Relaxed structures: WO3

Biaxial strain was applied to WO3 in the (001) plane. Positive strain is tensile. The atoms and the rest of the lattice relaxed, so that the only stress is the imposed one.

WO3 (P-421m), -1.2% biaxial strain in the (001) plane, relaxed in r2SCAN (VASP):
{"group": "P-42_1m", "cell": {"a": 7.5, "c": 3.955}, "sites": [["O", "4e", 0.2429, 0.7429, 0.5124], ["O", "8f", 0.0061, 0.2503, 0.0038], ["W", "4e", 0.2357, 0.7357, 0.0681]]}

WO3 (P-421m), -1.2% biaxial strain in the (001) plane, relaxed in PBE (VASP):
{"group": "P-42_1m", "cell": {"a": 7.561, "c": 3.985}, "sites": [["O", "4e", 0.2433, 0.7433, 0.5096], ["O", "8f", 0.0056, 0.2504, 0.0038], ["W", "4e", 0.2359, 0.7359, 0.0658]]}

WO3 (P-421m), +1.2% biaxial strain in the (001) plane, relaxed in r2SCAN (VASP):
{"group": "P-42_1m", "cell": {"a": 7.682, "c": 3.827}, "sites": [["O", "4e", 0.2487, 0.7487, 0.4924], ["O", "8f", 0.0034, 0.2512, 0.9963], ["W", "4e", 0.2298, 0.7298, 0.9611]]}

WO3 (P-421m), +1.2% biaxial strain in the (001) plane, relaxed in PBE (VASP):
{"group": "P-42_1m", "cell": {"a": 7.745, "c": 3.852}, "sites": [["O", "4e", 0.2487, 0.7487, 0.4937], ["O", "8f", 0.0027, 0.2513, 0.9964], ["W", "4e", 0.2301, 0.7301, 0.9631]]}

WO3 (P-421m), +2.4% biaxial strain in the (001) plane, relaxed in r2SCAN (VASP):
{"group": "P4/mbm", "cell": {"a": 7.773, "c": 3.756}, "sites": [["O", "4h", 0.2453, 0.2547, 0.5], ["O", "8i", 0.0004, 0.2516, 0], ["W", "4g", 0.2284, 0.7284, 0]]}

WO3 (P-421m), +2.4% biaxial strain in the (001) plane, relaxed in PBE (VASP):
{"group": "P-42_1m", "cell": {"a": 7.837, "c": 3.784}, "sites": [["O", "4e", 0.2456, 0.2544, 0.5], ["O", "8f", 0.0006, 0.7485, 0], ["W", "4e", 0.229, 0.729, 0.0001]]}

WO3 (P-421m), +2.4% biaxial strain in the (001) plane, other dimensions held, relaxed in r2SCAN (VASP):
{"group": "P-42_1m", "cell": {"a": 7.773, "c": 3.894}, "sites": [["O", "4e", 0.2481, 0.7481, 0.5027], ["O", "8f", 0.0012, 0.2514, 0.0044], ["W", "4e", 0.2294, 0.7294, 0.0437]]}

WO3 (P-421m), +2.4% biaxial strain in the (001) plane, other dimensions held, relaxed in PBE (VASP):
{"group": "P-42_1m", "cell": {"a": 7.837, "c": 3.92}, "sites": [["O", "4e", 0.2481, 0.7481, 0.5014], ["O", "8f", 0.0004, 0.2514, 0.0042], ["W", "4e", 0.2295, 0.7295, 0.0422]]}
